CaZnGeSb2 (P-6m2)

CaZnGeSb2 was modelled from CaZnGeAs2 (P-6m2; itself made from CaIn2P2 by substitution) by replacing As by Sb.

Structure relaxed by r2SCAN+rVV10 in the program VASP.

Computing times, on virtual CPUs of a shared Intel Xeon server
Method | k-points | One run
r2SCAN+rVV10 (VASP) | 10×10×2 | 3.5 min on 16 CPUs
LAK (VASP) | 10×10×2 | 22 min on 2 CPUs
One run is the wall time to compute the 10-atom cell from scratch, at fixed geometry with those k-points, plus any analysis of its bands, orbitals and charges, which differs between methods.

A machine-learned potential finds that this structure, once disturbed, distorts and gains at least 65 meV per atom. The density of states is a broadened average over interpolated bands, and can be 20% or more from the value at the Fermi level itself.

Hexagonal, P-6m2 (No. 187), with a = 4.311 Å, c = 17.684 Å
Ca 2g (0, 0, 0.2741)
Zn 2h (1/3, 2/3, 0.4229)
Ge 2i (2/3, 1/3, 0.0797)
Sb 2i (2/3, 1/3, 0.3832), 2h (1/3, 2/3, 0.1515)

Property | r2SCAN+rVV10
Formation energy (eV/atom) | −0.286
Volume per atom (Å³) | 28.46
Density of states at E_F (states/eV per atom) | 0.30

It has no band gap in r2SCAN+rVV10.